Mg2AsBr (R3m)

The starting structure is that of CdTe (F-43m), with Cd replaced by Mg and Te replaced by equal parts of As and Br in one ordered arrangement.

Method
The geometry is from PBE+D3(BJ) (VASP, 370 eV cutoff) under symmetry constraints. Single-point runs followed with the hybrid HSE06 (VASP). Values from the machine-learned potential PET-OMat-S+D3(BJ) and r2SCAN+D3(BJ) (GPAW) follow a separate relaxation.

Computing times, on virtual CPUs of a shared server
Method | k-points | One run
PBE+D3(BJ) (VASP) | 7×7×7 | not given
r2SCAN+D3(BJ) (GPAW) | 7×7×7 | 2.9 min on 4 CPUs
HSE06 (VASP) | 4×4×4 | not given
PET-OMat-S+D3(BJ) | n/a | under 1 s on 1 CPU
One run is the wall time to compute the 4-atom cell from scratch, at fixed geometry with those k-points, plus any analysis of its bands, orbitals and charges, which differs between methods.

The formation energy's elemental references include the Br2 molecule.

Properties
Property | PBE+D3(BJ) | HSE06 | PET-OMat-S+D3(BJ) | r2SCAN+D3(BJ)
Band gap (eV) | 0.16 | 0.85 | n/a | 0.55
Formation energy (eV/atom) | −0.747 | n/a | −0.758 | −0.932
Volume per atom (Å³) | 27.90 | n/a | 27.90 | 28.04
Bulk modulus (GPa) | 30 | n/a | 29 | n/a
Harmonic-mean electron mass (m_e) | n/a | n/a | n/a | 0.193
Shear modulus (GPa) | 10 | n/a | 10 | n/a

The PBE+D3(BJ) gap is so narrow that the bands may be crossed or inverted. Local-orbital vdW-DF in the program SIESTA disagrees on the volume per atom, giving 30.87 Å³.

Stability
At 0 K, PBE+D3(BJ) finds no imaginary vibration at the zone centre.

Structure
The crystal is trigonal (R3m). Its primitive cell in POSCAR format:
Mg2AsBr
1.0
2.1823 3.7799 0
-2.1823 3.7799 0
0 -2.5199 6.7649
Mg As Br
2 1 1
Direct
0.9863 0.9863 0.959
0.5229 0.5229 0.5686
0.8652 0.8652 0.5955
0.3756 0.3756 0.1269